Crystal record: CsZnP (P-6m2)

The starting structure is a calculated one from the Open Quantum Materials Database.

Structure relaxed by r2SCAN in the program VASP. Relaxed separately: the hybrid HSE06 (VASP) and PBEsol (VASP).

Computing times, on virtual CPUs of a shared Intel Xeon server
Method | k-points | One run
r2SCAN (VASP) | 8×8×5 | 57 s on 1 CPU
PBEsol (VASP) | 8×8×5 | 14 s on 1 CPU
rMGGAC (VASP) | 8×8×5 | 4.1 min on 1 CPU
LAK (VASP) | 8×8×5 | 2 min on 1 CPU
HSE06 (VASP) | 4×4×3 | 2.1 min on 1 CPU
One run is the wall time to compute the 3-atom cell from scratch, at fixed geometry with those k-points, plus any analysis of its bands, orbitals and charges, which differs between methods. Semilocal runs correct the energies, forces and stresses of HSE06 (VASP) for a coarse k-mesh, and a single run's time leaves them out.

The formation energy's elemental references include orthorhombic P. For the thermal conductivity, force constants were fitted to randomly displaced supercells, with k-meshes of their own, for the phonons' Boltzmann equation with three-phonon, four-phonon and isotope scattering. The crystal is perfect, ordered and at its 0 K volume, and conduction and scattering by electrons are left out. With r2SCAN or PBEsol, half of about 90 measured crystals came within a fifth and nine in ten within a factor of 2, not counting the softest and most anharmonic, for which no value is given. Where no program gave Born charges under r2SCAN, PBEsol's were used, which in eleven tests changed a value by up to 4%. A learned potential lacks long-range dipole forces, and is typically 10 to 25% from DFT. The HSE06 k-mesh is coarse, which can put its gap about 0.05 eV off.

data_CsZnP
_symmetry_space_group_name_H-M 'P-6m2'
_symmetry_Int_Tables_number 187
_cell_length_a 4.095
_cell_length_b 4.095
_cell_length_c 5.836
_cell_angle_alpha 90
_cell_angle_beta 90
_cell_angle_gamma 120
loop_
_atom_site_label
_atom_site_fract_x
_atom_site_fract_y
_atom_site_fract_z
P1 0.6667 0.3333 0.5
Zn1 0.3333 0.6667 0.5
Cs1 0 0 0

Method | Band gap (eV) | Formation energy (eV/atom) | Volume per atom (Å³) | Mean lattice thermal conductivity at 300 K (W/(m K))
r2SCAN | 1.13 | −0.532 | 28.25 | 4.35
HSE06 | 1.46 | −0.453 | 28.65 | n/a
PBEsol | 0.77 | −0.412 | 27.33 | n/a

In r2SCAN the gap is indirect; the valence edge is mainly P p. Hartree-Fock in the program VASP has no result, as it failed a test of convergence.

At 0 K, PBEsol finds no imaginary vibration at the zone centre.